Relaxed structures: Ti3Pb

In Ti3Pb, every Pb atom was replaced by Si, Ga, In or Sb. Each began in the structure of Ti3Pb, and the atoms and the lattice relaxed within its symmetry.

Ti3Pb (Cmcm), relaxed in LDA (our DFT code):
{"group": "Cmcm", "cell": {"a": 5.709, "b": 10.359, "c": 4.688}, "sites": [["Pb", "4c", 0, 0.3326, 0.25], ["Ti", "4c", 0, 0.1736, 0.75], ["Ti", "8g", 0.2364, 0.0728, 0.25]]}

Ti3Pb (Cmcm), relaxed in HSE06 (our DFT code):
{"group": "Cmcm", "cell": {"a": 5.762, "b": 10.572, "c": 4.77}, "sites": [["Pb", "4c", 0, 0.3319, 0.25], ["Ti", "4c", 0, 0.1778, 0.75], ["Ti", "8g", 0.2392, 0.0711, 0.25]]}

Ti3Si (Cmcm), relaxed in r2SCAN (our DFT code):
{"group": "Cmcm", "cell": {"a": 5.417, "b": 10.17, "c": 4.48}, "sites": [["Si", "4c", 0, 0.336, 0.25], ["Ti", "4c", 0, 0.1889, 0.75], ["Ti", "8g", 0.2495, 0.4259, 0.75]]}

Ti3Si (Cmcm), relaxed in PBEsol (VASP):
{"group": "Cmcm", "cell": {"a": 5.373, "b": 10.056, "c": 4.453}, "sites": [["Si", "4c", 0, 0.3357, 0.25], ["Ti", "4c", 0, 0.1883, 0.75], ["Ti", "8g", 0.2499, 0.0745, 0.25]]}

Ti3Si (Cmcm), relaxed in LDA (our DFT code):
{"group": "Cmcm", "cell": {"a": 5.306, "b": 9.949, "c": 4.424}, "sites": [["Si", "4c", 0, 0.3357, 0.25], ["Ti", "4c", 0, 0.1889, 0.75], ["Ti", "8g", 0.2495, 0.0744, 0.25]]}

Ti3Si (Cmcm), relaxed in r2SCAN+rVV10 (our DFT code):
{"group": "Cmcm", "cell": {"a": 5.415, "b": 10.13, "c": 4.471}, "sites": [["Si", "4c", 0, 0.3358, 0.25], ["Ti", "4c", 0, 0.1883, 0.75], ["Ti", "8g", 0.2494, 0.4254, 0.75]]}

Ti3Si (Cmcm), relaxed in HSE06 (our DFT code):
{"group": "Cmcm", "cell": {"a": 5.397, "b": 10.17, "c": 4.461}, "sites": [["Si", "4c", 0, 0.3365, 0.25], ["Ti", "4c", 0, 0.1896, 0.75], ["Ti", "8g", 0.2488, 0.4265, 0.75]]}

Ti3Ga (Cmcm), relaxed in r2SCAN (our DFT code):
{"group": "Cmcm", "cell": {"a": 5.683, "b": 9.846, "c": 4.62}, "sites": [["Ga", "4c", 0, 0.3334, 0.25], ["Ti", "4c", 0, 0.1707, 0.75], ["Ti", "8g", 0.2441, 0.4147, 0.75]]}

Ti3Ga (started in Cmcm), relaxed in PBEsol (VASP):
{"group": "P6_3/mmc", "cell": {"a": 5.617, "c": 4.589}, "sites": [["Ga", "2c", "1/3", "2/3", 0.25], ["Ti", "6h", 0.1702, 0.3403, 0.75]]}

Ti3Ga (Cmcm), relaxed in LDA (our DFT code):
{"group": "Cmcm", "cell": {"a": 5.545, "b": 9.603, "c": 4.553}, "sites": [["Ga", "4c", 0, 0.3333, 0.75], ["Ti", "4c", 0, 0.1702, 0.25], ["Ti", "8g", 0.2446, 0.4149, 0.25]]}

Ti3Ga (started in Cmcm), relaxed in r2SCAN+rVV10 (our DFT code):
{"group": "P6_3/mmc", "cell": {"a": 5.664, "c": 4.611}, "sites": [["Ga", "2c", "1/3", "2/3", 0.25], ["Ti", "6h", 0.1706, 0.3412, 0.75]]}

Ti3Ga (started in Cmcm), relaxed in HSE06 (our DFT code):
{"group": "P6_3/mmc", "cell": {"a": 5.687, "c": 4.605}, "sites": [["Ga", "2c", "1/3", "2/3", 0.25], ["Ti", "6h", 0.1712, 0.3424, 0.75]]}

Ti3In (Cmcm), relaxed in LDA (our DFT code):
{"group": "Cmcm", "cell": {"a": 5.76, "b": 9.974, "c": 4.69}, "sites": [["In", "4c", 0, 0.3333, 0.75], ["Ti", "4c", 0, 0.1645, 0.25], ["Ti", "8g", 0.247, 0.0823, 0.75]]}

Ti3In (started in Cmcm), relaxed in r2SCAN+rVV10 (our DFT code):
{"group": "P6_3/mmc", "cell": {"a": 5.881, "c": 4.756}, "sites": [["In", "2c", "1/3", "2/3", 0.25], ["Ti", "6h", 0.1654, 0.3309, 0.75]]}

Ti3In (Cmcm), relaxed in HSE06 (our DFT code):
{"group": "Cmcm", "cell": {"a": 5.885, "b": 10.189, "c": 4.759}, "sites": [["In", "4c", 0, 0.3333, 0.75], ["Ti", "4c", 0, 0.1666, 0.25], ["Ti", "8g", 0.2496, 0.4166, 0.25]]}

Ti3Sb (Cmcm), unstable to distortion according to a learned potential, relaxed in PBEsol (VASP):
{"group": "Cmcm", "cell": {"a": 5.61, "b": 10.405, "c": 4.685}, "sites": [["Sb", "4c", 0, 0.3326, 0.25], ["Ti", "4c", 0, 0.1796, 0.75], ["Ti", "8g", 0.2387, 0.0707, 0.25]]}

Ti3Sb (Cmcm), unstable to distortion according to a learned potential, relaxed in LDA (our DFT code):
{"group": "Cmcm", "cell": {"a": 5.546, "b": 10.315, "c": 4.637}, "sites": [["Sb", "4c", 0, 0.3329, 0.25], ["Ti", "4c", 0, 0.1801, 0.75], ["Ti", "8g", 0.2378, 0.0706, 0.25]]}

Ti3Sb (Cmcm), unstable to distortion according to a learned potential, relaxed in r2SCAN+rVV10 (our DFT code):
{"group": "Cmcm", "cell": {"a": 5.618, "b": 10.484, "c": 4.728}, "sites": [["Sb", "4c", 0, 0.3327, 0.25], ["Ti", "4c", 0, 0.1815, 0.75], ["Ti", "8g", 0.2394, 0.0707, 0.25]]}

Ti3Sb (Cmcm), unstable to distortion according to a learned potential, relaxed in HSE06 (our DFT code):
{"group": "Cmcm", "cell": {"a": 5.589, "b": 10.478, "c": 4.734}, "sites": [["Sb", "4c", 0, 0.3324, 0.25], ["Ti", "4c", 0, 0.1826, 0.75], ["Ti", "8g", 0.2412, 0.0702, 0.25]]}

Ti3Ga (Cmcm), held on the lattice of Ti3Pb, relaxed in r2SCAN (our DFT code):
{"group": "Cmcm", "cell": {"a": 5.799, "b": 10.596, "c": 4.785}, "sites": [["Ga", "4c", 0, 0.3347, 0.25], ["Ti", "4c", 0, 0.1781, 0.75], ["Ti", "8g", 0.2485, 0.4179, 0.75]]}

Ti3Ga (Cmcm), held on the lattice of Ti3Pb, relaxed in PBEsol (VASP):
{"group": "Cmcm", "cell": {"a": 5.765, "b": 10.479, "c": 4.735}, "sites": [["Ga", "4c", 0, 0.3346, 0.25], ["Ti", "4c", 0, 0.1768, 0.75], ["Ti", "8g", 0.2491, 0.418, 0.75]]}

Ti3Ga (Cmcm), held on the lattice of Ti3Pb, relaxed in LDA (our DFT code):
{"group": "Cmcm", "cell": {"a": 5.703, "b": 10.372, "c": 4.689}, "sites": [["Ga", "4c", 0, 0.3348, 0.25], ["Ti", "4c", 0, 0.1772, 0.75], ["Ti", "8g", 0.2497, 0.4175, 0.75]]}

Ti3Ga (Cmcm), held on the lattice of Ti3Pb, relaxed in r2SCAN+rVV10 (our DFT code):
{"group": "Cmcm", "cell": {"a": 5.785, "b": 10.545, "c": 4.769}, "sites": [["Ga", "4c", 0, 0.3346, 0.25], ["Ti", "4c", 0, 0.1779, 0.75], ["Ti", "8g", 0.2493, 0.4172, 0.75]]}

Ti3Ga (Cmcm), held on the lattice of Ti3Pb, relaxed in HSE06 (our DFT code):
{"group": "Cmcm", "cell": {"a": 5.764, "b": 10.568, "c": 4.767}, "sites": [["Ga", "4c", 0, 0.3348, 0.25], ["Ti", "4c", 0, 0.1782, 0.75], ["Ti", "8g", 0.2464, 0.4172, 0.75]]}
